Relaxed structures: CaBrCl

In CaBrCl, every Ca atom was replaced by Sr, Sn or Pb. Each began in the structure of CaBrCl, and the atoms and the lattice relaxed within its symmetry.

CaBrCl (Cmmm), relaxed in r2SCAN (VASP):
{"group": "Cmmm", "cell": {"a": 8.994, "b": 9.711, "c": 4.262}, "sites": [["Br", "4i", 0, 0.2995, 0], ["Ca", "2a", 0, 0, 0], ["Ca", "2c", 0, 0.5, 0.5], ["Cl", "4h", 0.1949, 0, 0.5]]}

CaBrCl (Cmmm), relaxed in PBEsol (VASP):
{"group": "Cmmm", "cell": {"a": 8.903, "b": 9.619, "c": 4.225}, "sites": [["Br", "4i", 0, 0.2999, 0], ["Ca", "2a", 0, 0, 0], ["Ca", "2c", 0, 0.5, 0.5], ["Cl", "4h", 0.1944, 0, 0.5]]}

CaBrCl (Cmmm), relaxed in LDA (Quantum ESPRESSO):
{"group": "Cmmm", "cell": {"a": 8.742, "b": 9.45, "c": 4.149}, "sites": [["Br", "4i", 0, 0.299, 0], ["Ca", "2a", 0, 0, 0], ["Ca", "2c", 0, 0.5, 0.5], ["Cl", "4h", 0.195, 0, 0.5]]}

CaBrCl (Cmmm), relaxed in rev-vdW-DF2 (CP2K):
{"group": "Cmmm", "cell": {"a": 8.939, "b": 9.675, "c": 4.252}, "sites": [["Br", "4i", 0, 0.2992, 0], ["Ca", "2a", 0, 0, 0], ["Ca", "2c", 0, 0.5, 0.5], ["Cl", "4h", 0.195, 0, 0.5]]}

SrBrCl (Cmmm), relaxed in r2SCAN (VASP):
{"group": "Cmmm", "cell": {"a": 9.407, "b": 10.147, "c": 4.567}, "sites": [["Br", "4i", 0, 0.3013, 0], ["Cl", "4h", 0.193, 0, 0.5], ["Sr", "2a", 0, 0, 0], ["Sr", "2c", 0, 0.5, 0.5]]}

SrBrCl (Cmmm), relaxed in PBEsol (VASP):
{"group": "Cmmm", "cell": {"a": 9.309, "b": 10.043, "c": 4.531}, "sites": [["Br", "4i", 0, 0.3019, 0], ["Cl", "4h", 0.1924, 0, 0.5], ["Sr", "2a", 0, 0, 0], ["Sr", "2c", 0, 0.5, 0.5]]}

SrBrCl (Cmmm), relaxed in rev-vdW-DF2 (CP2K):
{"group": "Cmmm", "cell": {"a": 9.362, "b": 10.123, "c": 4.577}, "sites": [["Br", "4i", 0, 0.3013, 0], ["Cl", "4h", 0.1928, 0, 0.5], ["Sr", "2a", 0, 0, 0], ["Sr", "2c", 0, 0.5, 0.5]]}

SnBrCl (Cmmm), relaxed in r2SCAN (VASP):
{"group": "Cmmm", "cell": {"a": 9.375, "b": 10.028, "c": 4.347}, "sites": [["Br", "4i", 0, 0.2963, 0], ["Cl", "4h", 0.1977, 0, 0.5], ["Sn", "2a", 0, 0, 0], ["Sn", "2c", 0, 0.5, 0.5]]}

SnBrCl (Cmmm), relaxed in PBEsol (VASP):
{"group": "Cmmm", "cell": {"a": 9.328, "b": 9.959, "c": 4.277}, "sites": [["Br", "4i", 0, 0.2955, 0], ["Cl", "4h", 0.1986, 0, 0.5], ["Sn", "2a", 0, 0, 0], ["Sn", "2c", 0, 0.5, 0.5]]}

SnBrCl (Cmmm), relaxed in rev-vdW-DF2 (CP2K):
{"group": "Cmmm", "cell": {"a": 9.408, "b": 10.093, "c": 4.436}, "sites": [["Br", "4i", 0, 0.297, 0], ["Cl", "4h", 0.1967, 0, 0.5], ["Sn", "2a", 0, 0, 0], ["Sn", "2c", 0, 0.5, 0.5]]}

PbBrCl (Cmmm), relaxed in r2SCAN (VASP):
{"group": "Cmmm", "cell": {"a": 9.483, "b": 10.13, "c": 4.494}, "sites": [["Br", "4i", 0, 0.2989, 0], ["Cl", "4h", 0.1952, 0, 0.5], ["Pb", "2a", 0, 0, 0], ["Pb", "2c", 0, 0.5, 0.5]]}

PbBrCl (Cmmm), relaxed in PBEsol (VASP):
{"group": "Cmmm", "cell": {"a": 9.413, "b": 10.041, "c": 4.438}, "sites": [["Br", "4i", 0, 0.2986, 0], ["Cl", "4h", 0.1955, 0, 0.5], ["Pb", "2a", 0, 0, 0], ["Pb", "2c", 0, 0.5, 0.5]]}

PbBrCl (Cmmm), relaxed in LDA (Quantum ESPRESSO):
{"group": "Cmmm", "cell": {"a": 9.274, "b": 9.904, "c": 4.367}, "sites": [["Br", "4i", 0, 0.2977, 0], ["Cl", "4h", 0.1962, 0, 0.5], ["Pb", "2a", 0, 0, 0], ["Pb", "2c", 0, 0.5, 0.5]]}

PbBrCl (Cmmm), relaxed in rev-vdW-DF2 (CP2K):
{"group": "Cmmm", "cell": {"a": 9.504, "b": 10.182, "c": 4.568}, "sites": [["Br", "4i", 0, 0.2993, 0], ["Cl", "4h", 0.1945, 0, 0.5], ["Pb", "2a", 0, 0, 0], ["Pb", "2c", 0, 0.5, 0.5]]}

PbBrCl (Cmmm), held on the lattice of CaBrCl, relaxed in r2SCAN (VASP):
{"group": "Cmmm", "cell": {"a": 8.995, "b": 9.712, "c": 4.261}, "sites": [["Br", "4i", 0, 0.295, 0], ["Cl", "4h", 0.1977, 0, 0.5], ["Pb", "2a", 0, 0, 0], ["Pb", "2c", 0, 0.5, 0.5]]}

PbBrCl (Cmmm), held on the lattice of CaBrCl, relaxed in PBEsol (VASP):
{"group": "Cmmm", "cell": {"a": 8.903, "b": 9.619, "c": 4.226}, "sites": [["Br", "4i", 0, 0.295, 0], ["Cl", "4h", 0.1976, 0, 0.5], ["Pb", "2a", 0, 0, 0], ["Pb", "2c", 0, 0.5, 0.5]]}

PbBrCl (Cmmm), held on the lattice of CaBrCl, relaxed in rev-vdW-DF2 (CP2K):
{"group": "Cmmm", "cell": {"a": 8.94, "b": 9.675, "c": 4.252}, "sites": [["Br", "4i", 0, 0.2943, 0], ["Cl", "4h", 0.1979, 0, 0.5], ["Pb", "2a", 0, 0, 0], ["Pb", "2c", 0, 0.5, 0.5]]}
